ScCdPd4 (F-43m)

ScCdPd4 was modelled from ScMnNi4 (F-43m) by replacing Mn by Cd, then replacing Ni by Pd.

Method
r2SCAN: meta-GGA DFT (our DFT code), gave the structure
HSE06: hybrid DFT (our DFT code), relaxed for itself
PBEsol: plane-wave DFT (our DFT code), relaxed for itself
MACE-MPA-0: machine-learned potential, relaxed for itself

Computing times, on virtual CPUs of a shared Intel Xeon server
Method | k-points | One run
r2SCAN (our DFT code) | 9×9×9 | 2.1 min on 1 CPU
PBEsol (our DFT code) | 9×9×9 | 70 s on 1 CPU
r2SCAN (our DFT code, second run) | 9×9×9 | 1.8 min on 1 CPU
mBEEF (VASP) | 9×9×9 | not given
HSE06 (our DFT code) | 7×7×7 | 2.3 min on 6 CPUs
MACE-MPA-0 | n/a | under 1 s on 1 CPU
PBEsol+DMFT (w2dynamics) | 14×14×14 | not given
One run is the wall time to compute the 6-atom cell from scratch, at fixed geometry with those k-points, plus any analysis of its bands, orbitals and charges, which differs between methods. DMFT's k-points and times are for primitive cells, which can have fewer atoms, and one run covers its bands and all the iterations of its loop.

A machine-learned potential finds that this structure, once disturbed, distorts and gains at least 16 meV per atom. HSE06 tends to make a metal's bands too wide and its moments too large, so a GGA is often nearer to measurement. The density of states is a broadened average over interpolated bands, and can be 20% or more from the value at the Fermi level itself.

Structure
Cubic, F-43m (No. 216), with a = 7.418 Å
Sc 4a (0, 0, 0)
Cd 4c (1/4, 1/4, 1/4)
Pd 16e (0.125, 0.125, 0.625)

Stability
At 0 K, r2SCAN finds it unstable, with imaginary vibration at the zone centre (down to 44i cm⁻¹).

Properties
Property | r2SCAN | HSE06 | PBEsol | MACE-MPA-0
Formation energy (eV/atom) | −0.560 | −0.660 | −0.537 | −0.513
Volume per atom (Å³) | 17.01 | 17.10 | 16.63 | 17.57
Bulk modulus (GPa) | n/a | 137 | 153 | 119
Density of states at E_F (states/eV per atom) | 0.39 | 0.34 | 0.40 | n/a
Shear modulus (GPa) | n/a | 50 | 60 | 43
Debye temperature from elasticity (K) | n/a | 298 | 326 | 277
Highest phonon at Γ (cm⁻¹) | 316 | 314 | 325 | 278

It has no band gap in r2SCAN, and the states at the Fermi level are mainly Pd d. It has none in HSE06 either. Dynamical mean-field theory (PBEsol+DMFT in w2dynamics; U = 5.1 eV and J = 0.7 eV on Pd d) describes the paramagnet at 600 K. Such results depend on U and J. The paramagnet is a Fermi liquid. It has a mass enhancement of 1.0 and no large unscreened d moment.